Relaxed structures: Ag2HgSiS3Se

In Ag2HgSiS3Se, every Ag atom was replaced by Li, Na or Au. Each began in the structure of Ag2HgSiS3Se, and the atoms and the lattice relaxed within its symmetry.

Ag2HgSiS3Se (Cm), relaxed in BEEF-vdW (VASP):
{"group": "Cm", "cell": {"a": 8.194, "b": 8.105, "c": 7.14, "beta": 124.19}, "sites": [["Ag", "4b", 0.0102, 0.2291, 0.9995], ["Hg", "2a", 0.4855, 0, 0.5006], ["S", "2a", 0.3757, 0.5, 0.6957], ["S", "4b", 0.3835, 0.2867, 0.2615], ["Se", "2a", 0.3189, 0, 0.7337], ["Si", "2a", 0.4768, 0.5, 0.4759]]}

Li2HgSiS3Se (Cm), relaxed in BEEF-vdW (VASP):
{"group": "Cm", "cell": {"a": 8.029, "b": 7.98, "c": 6.768, "beta": 125.7}, "sites": [["Hg", "2a", 0.4949, 0, 0.4985], ["Li", "4b", 0.002, 0.2362, 0.9984], ["S", "2a", 0.3954, 0.5, 0.7254], ["S", "4b", 0.3689, 0.2876, 0.2396], ["Se", "2a", 0.3329, 0, 0.7506], ["Si", "2a", 0.4793, 0.5, 0.4772]]}

Na2HgSiS3Se (Cm), relaxed in BEEF-vdW (VASP):
{"group": "Cm", "cell": {"a": 7.875, "b": 7.941, "c": 6.83, "beta": 112.52}, "sites": [["Hg", "2a", 0.04, 0.5, 0.5122], ["Na", "4b", 0.441, 0.2591, 0.0315], ["S", "2a", 0.1748, 0, 0.2955], ["S", "4b", 0.0928, 0.2105, 0.7193], ["Se", "2a", 0.2359, 0.5, 0.2538], ["Si", "2a", 0.0375, 0, 0.5091]]}

Au2HgSiS3Se (Cm), relaxed in BEEF-vdW (VASP) (doubtful: it relaxed to a cell whose proportions differ from the given one's by over 8%):
{"group": "Cm", "cell": {"a": 9.192, "b": 7.726, "c": 7.362, "beta": 127.11}, "sites": [["Au", "4b", 0.381, 0.3039, 0.9715], ["Hg", "2a", 0.1188, 0, 0.4859], ["S", "2a", 0.3216, 0.5, 0.6764], ["S", "4b", 0.3896, 0.2278, 0.2866], ["Se", "2a", 0.4731, 0, 0.7588], ["Si", "2a", 0.0288, 0.5, 0.4905]]}

Au2HgSiS3Se (Cm), held on the lattice of Ag2HgSiS3Se, relaxed in PBEsol (VASP) (doubtful):
{"group": "Cm", "cell": {"a": 8.003, "b": 7.856, "c": 6.94, "beta": 124.65}, "sites": [["Au", "4b", 0.4362, 0.3037, 0.0152], ["Hg", "2a", 0.0862, 0.5, 0.5222], ["S", "2a", 0.1642, 0, 0.3074], ["S", "4b", 0.1043, 0.2185, 0.734], ["Se", "2a", 0.1895, 0.5, 0.2342], ["Si", "2a", 0.0351, 0, 0.5101]]}

Au2HgSiS3Se (Cm), held on the lattice of Ag2HgSiS3Se, relaxed in BEEF-vdW (VASP):
{"group": "Cm", "cell": {"a": 8.195, "b": 8.105, "c": 7.139, "beta": 124.18}, "sites": [["Au", "4b", 0.0761, 0.1931, 0.9808], ["Hg", "2a", 0.4138, 0, 0.4865], ["S", "2a", 0.3422, 0.5, 0.6955], ["S", "4b", 0.3938, 0.2853, 0.2739], ["Se", "2a", 0.2923, 0, 0.7531], ["Si", "2a", 0.4562, 0.5, 0.4834]]}

Au2HgSiS3Se (Cm), held on the lattice of Ag2HgSiS3Se, relaxed in r2SCAN (VASP):
{"group": "Cm", "cell": {"a": 8.052, "b": 7.895, "c": 7.032, "beta": 124.22}, "sites": [["Au", "4b", 0.4288, 0.3052, 0.0185], ["Hg", "2a", 0.0834, 0.5, 0.5146], ["S", "2a", 0.1604, 0, 0.3053], ["S", "4b", 0.1067, 0.2178, 0.7284], ["Se", "2a", 0.201, 0.5, 0.2447], ["Si", "2a", 0.04, 0, 0.5138]]}
